Relaxed structures: Mg2LaZn2Sn2

The outermost plane of Mg on both faces of a (11-20) film of Mg2LaZn2Sn2 was replaced by Li, Cd or In. The film has 28 atoms in its cell. They relaxed, at the in-plane lattice that an earlier step gave it.

A (11-20) film of Mg2LaZn2Sn2, about 9 Å thick (on the ordered crystal's own axes), relaxed in PBEsol:
28
Lattice="8.6327 0.0023 0 -2.5476 7.7094 0 0 0 20.0349" pbc="T T F"
Mg 4.172 2.67 6.22
Mg 1.913 5.042 6.22
Zn 5.614 0.311 6.478
Sn 1.357 2 6.475
Sn 4.728 5.712 6.475
Zn 0.471 7.4 6.478
La -1.274 3.855 6.771
La 0 0 8.687
Mg 3.206 1.164 8.809
Zn 1.718 3.547 8.776
Zn 4.367 4.165 8.776
Mg 2.879 6.548 8.809
Sn 6.016 1.915 8.918
Sn 0.069 5.796 8.918
Sn 1.342 1.942 11.117
Sn 4.743 5.77 11.117
Mg 4.153 2.693 11.226
Mg 1.932 5.019 11.226
Zn 5.641 0.31 11.259
La -1.274 3.855 11.348
Zn 0.444 7.402 11.259
La 0 0 13.263
Sn 6.002 1.857 13.56
Zn 1.745 3.546 13.557
Zn 4.34 4.166 13.557
Sn 0.083 5.855 13.56
Mg 3.187 1.187 13.815
Mg 2.898 6.525 13.815

A (11-20) film of Mg2LaZn2Sn2, about 9 Å thick (on the ordered crystal's own axes), relaxed in r2SCAN:
28
Lattice="8.6327 0.0023 0 -2.5476 7.7094 0 0 0 20.0349" pbc="T T F"
Mg 4.167 2.657 6.185
Mg 1.918 5.054 6.185
Zn 5.609 0.313 6.413
Sn 1.373 2.004 6.435
Sn 4.712 5.707 6.435
Zn 0.476 7.398 6.413
La -1.274 3.855 6.697
La 0 0 8.667
Mg 3.209 1.158 8.796
Zn 1.738 3.546 8.76
Zn 4.347 4.165 8.76
Mg 2.876 6.554 8.796
Sn 5.998 1.918 8.9
Sn 0.087 5.793 8.9
Sn 1.361 1.939 11.134
Sn 4.724 5.773 11.134
Mg 4.15 2.699 11.239
Mg 1.935 5.013 11.239
Zn 5.621 0.311 11.275
Zn 0.464 7.401 11.275
La -1.274 3.855 11.367
La 0 0 13.338
Sn 5.986 1.853 13.6
Zn 1.75 3.544 13.622
Zn 4.335 4.168 13.622
Sn 0.099 5.859 13.6
Mg 3.192 1.2 13.85
Mg 2.893 6.512 13.85

A (11-20) film of Mg2LaZn2Sn2, about 9 Å thick (on the ordered crystal's own axes), with Li for the outermost Mg, relaxed in PBEsol:
28
Lattice="8.6327 0.0023 0 -2.5476 7.7094 0 0 0 20.5984" pbc="T T F"
Li 4.053 2.692 6.624
Li 2.032 5.02 6.624
Zn 5.566 0.109 6.791
Sn 1.285 2.009 6.834
Sn 4.8 5.703 6.834
Zn 0.519 7.603 6.791
La -1.274 3.855 7.101
Zn 1.723 3.591 9.045
Zn 4.362 4.121 9.045
La 0 0 9.051
Mg 3.168 1.228 9.129
Sn 5.993 1.845 9.1
Sn 0.092 5.867 9.1
Mg 2.918 6.484 9.129
Sn 1.366 2.012 11.498
Mg 4.191 2.629 11.469
La -1.274 3.855 11.548
Mg 1.894 5.083 11.469
Sn 4.719 5.699 11.498
Zn 5.636 0.266 11.553
Zn 0.449 7.446 11.553
La 0 0 13.498
Sn 6.074 1.848 13.764
Zn 1.793 3.748 13.807
Zn 4.292 3.963 13.807
Sn 0.011 5.864 13.764
Li 3.306 1.165 13.974
Li 2.779 6.546 13.974

A (11-20) film of Mg2LaZn2Sn2, about 9 Å thick (on the ordered crystal's own axes), with Li for the outermost Mg, relaxed in r2SCAN:
28
Lattice="8.6327 0.0023 0 -2.5476 7.7094 0 0 0 20.5984" pbc="T T F"
Li 4.038 2.696 6.561
Li 2.047 5.016 6.561
Zn 5.553 0.07 6.75
Zn 0.532 7.642 6.75
Sn 1.299 2.024 6.795
Sn 4.786 5.688 6.795
La -1.274 3.855 7.039
La 0 0 9.005
Zn 1.753 3.599 9.022
Zn 4.332 4.112 9.022
Mg 3.168 1.229 9.13
Sn 5.978 1.847 9.075
Sn 0.107 5.865 9.075
Mg 2.917 6.482 9.13
Sn 1.381 2.01 11.523
Mg 4.191 2.628 11.468
Mg 1.894 5.084 11.468
Sn 4.704 5.702 11.523
Zn 5.605 0.258 11.576
La -1.274 3.855 11.593
Zn 0.48 7.454 11.576
La 0 0 13.56
Sn 6.059 1.833 13.803
Zn 1.805 3.788 13.849
Zn 4.28 3.924 13.849
Sn 0.026 5.878 13.803
Li 3.321 1.161 14.038
Li 2.764 6.551 14.038

A (11-20) film of Mg2LaZn2Sn2, about 9 Å thick (on the ordered crystal's own axes), with Cd for the outermost Mg, relaxed in PBEsol:
28
Lattice="8.6327 0.0023 0 -2.5476 7.7094 0 0 0 20.5984" pbc="T T F"
Cd 4.287 2.596 6.374
Cd 1.798 5.116 6.374
Zn 6.354 0.76 6.722
Sn 1.419 1.972 6.666
Sn 4.666 5.74 6.666
Zn -0.269 6.952 6.722
La -1.274 3.855 6.998
La 0 0 8.98
Mg 3.228 1.153 8.977
Zn 1.713 3.547 9.004
Zn 4.372 4.165 9.004
Mg 2.857 6.559 8.977
Sn 6.022 1.945 9.312
Sn 0.063 5.767 9.312
Sn 1.337 1.912 11.286
Sn 4.748 5.8 11.286
Zn 5.646 0.31 11.595
Mg 4.131 2.704 11.622
La -1.274 3.855 11.618
Mg 1.954 5.008 11.622
Zn 0.439 7.402 11.595
La 0 0 13.601
Sn 5.939 1.885 13.933
Zn 1.005 3.097 13.876
Zn 5.08 4.615 13.876
Sn 0.146 5.826 13.933
Cd 3.072 1.261 14.225
Cd 3.013 6.45 14.225

A (11-20) film of Mg2LaZn2Sn2, about 9 Å thick (on the ordered crystal's own axes), with Cd for the outermost Mg, relaxed in r2SCAN:
28
Lattice="8.6327 0.0023 0 -2.5476 7.7094 0 0 0 20.5984" pbc="T T F"
Cd 4.301 2.502 6.231
Cd 1.784 5.21 6.231
Zn 6.392 0.733 6.648
Sn 1.446 1.974 6.647
Sn 4.64 5.738 6.647
Zn -0.307 6.979 6.648
La -1.274 3.855 6.911
La 0 0 9.027
Mg 3.224 1.165 8.983
Zn 1.741 3.554 9
Zn 4.344 4.158 9
Mg 2.861 6.547 8.983
Sn 6.001 1.94 9.253
Sn 0.084 5.771 9.253
Sn 1.358 1.917 11.345
Sn 4.727 5.795 11.345
Zn 5.618 0.303 11.599
Mg 4.135 2.692 11.616
La -1.274 3.855 11.571
Mg 1.95 5.02 11.616
Zn 0.467 7.408 11.599
La 0 0 13.688
Sn 5.913 1.883 13.952
Zn 0.967 3.124 13.951
Zn 5.118 4.587 13.951
Sn 0.172 5.829 13.952
Cd 3.058 1.355 14.368
Cd 3.027 6.357 14.368

A (11-20) film of Mg2LaZn2Sn2, about 9 Å thick (on the ordered crystal's own axes), with In for the outermost Mg, relaxed in PBEsol:
28
Lattice="8.6327 0.0023 0 -2.5476 7.7094 0 0 0 20.5984" pbc="T T F"
In 4.276 2.642 6.324
In 1.809 5.07 6.324
Sn 1.431 1.944 6.716
Sn 4.654 5.768 6.716
Zn 5.636 0.378 6.902
Zn 0.449 7.333 6.902
La -1.274 3.855 7.028
La 0 0 8.987
Zn 1.713 3.551 9.034
Zn 4.372 4.16 9.034
Mg 3.245 1.198 9.076
Mg 2.84 6.514 9.076
Sn 6.07 1.95 9.259
Sn 0.015 5.762 9.259
Sn 1.289 1.907 11.339
Sn 4.796 5.805 11.339
Mg 4.114 2.659 11.523
Mg 1.971 5.053 11.523
Zn 5.646 0.306 11.564
La -1.274 3.855 11.612
Zn 0.439 7.406 11.564
La 0 0 13.57
Zn 1.723 3.479 13.697
Zn 4.362 4.233 13.697
Sn 5.928 1.913 13.882
Sn 0.157 5.799 13.882
In 3.083 1.215 14.274
In 3.002 6.497 14.274

A (11-20) film of Mg2LaZn2Sn2, about 9 Å thick (on the ordered crystal's own axes), with In for the outermost Mg, relaxed in r2SCAN:
28
Lattice="8.6327 0.0023 0 -2.5476 7.7094 0 0 0 20.5984" pbc="T T F"
In 4.286 2.59 6.205
In 1.8 5.121 6.205
Sn 1.458 1.963 6.69
Sn 4.627 5.748 6.69
Zn 5.628 0.357 6.887
La -1.274 3.855 6.944
Zn 0.457 7.355 6.887
La 0 0 8.971
Zn 1.739 3.568 9.02
Zn 4.346 4.144 9.02
Mg 3.25 1.213 9.069
Mg 2.835 6.499 9.069
Sn 6.057 1.953 9.232
Sn 0.028 5.758 9.232
Sn 1.302 1.904 11.366
Sn 4.783 5.808 11.366
Mg 4.109 2.644 11.529
Mg 1.976 5.067 11.529
Zn 5.619 0.289 11.578
La -1.274 3.855 11.627
Zn 0.466 7.423 11.578
La 0 0 13.654
Zn 1.73 3.5 13.711
Zn 4.355 4.211 13.711
Sn 5.901 1.894 13.909
Sn 0.184 5.818 13.909
In 3.073 1.267 14.393
In 3.012 6.445 14.393
